BeTeO4 (I-4)

BeTeO4 was derived from BeSO4 (I-4) by replacing S by Te.

How was it computed?
We optimised the atoms and lattice with plane-wave r2SCAN in our DFT code, keeping the symmetry. We then ran the hybrid r2SCANh (VASP) on the result. For comparison we relaxed it with PBEsol (our DFT code) and the machine-learned potential MACE-MPA-0.

Computing times, on virtual CPUs of a shared Intel Xeon (Granite Rapids) server
Method | k-points | One run
r2SCAN (our DFT code) | 8×8×8 | 2.1 min on 1 CPU
r2SCAN (VASP) | 8×8×8 | not given
PBEsol (our DFT code) | 8×8×8 | 64 s on 1 CPU
rSCAN (GPAW) | 8×8×8 | not given
r2SCANh (VASP) | 4×4×4 | not given
MACE-MPA-0 | n/a | under 1 s on 1 CPU
One run is the wall time to compute the 6-atom cell from scratch, at fixed geometry with those k-points, plus any analysis of its bands, orbitals and charges, which differs between methods.

Spin-orbit coupling is left out of the properties listed below, though the crystal holds Te.

Where are the atoms?
Tetragonal, I-4 (No. 82), with a = 4.911 Å, c = 7.373 Å
Be 2d (1/2, 0, 1/4)
O 8g (0.343, 0.232, 0.366)
Te 2a (0, 0, 0)

Be has 4 O at 1.62 Å; Te has 4 O at 1.82 Å.

What is known of its stability?
At 0 K, r2SCAN finds no imaginary vibration at the zone centre.

What does the calculation predict?
Property | r2SCAN | r2SCANh | PBEsol | MACE-MPA-0
Band gap (eV) | 3.51 | 4.42 | 2.78 | n/a
Formation energy (eV/atom) | −1.480 | n/a | −1.395 | −1.551
Volume per atom (Å³) | 14.82 | n/a | 14.96 | 14.80
Mean static permittivity | n/a | n/a | 5.6 | n/a
Bulk modulus (GPa) | 24 | n/a | 22 | 27
Harmonic-mean electron mass (m_e) | 0.662 | n/a | 0.666 | n/a
Mean electronic permittivity | n/a | n/a | 3.13 | n/a
Shear modulus (GPa) | 19 | n/a | 17 | 20
Debye temperature from elasticity (K) | 301 | n/a | 286 | 307
Highest TO phonon at Γ (cm⁻¹) | 845 | n/a | 810 | 789

In r2SCAN the gap is indirect; the valence edge is mainly O p; the conduction edge is mainly O p and Te s.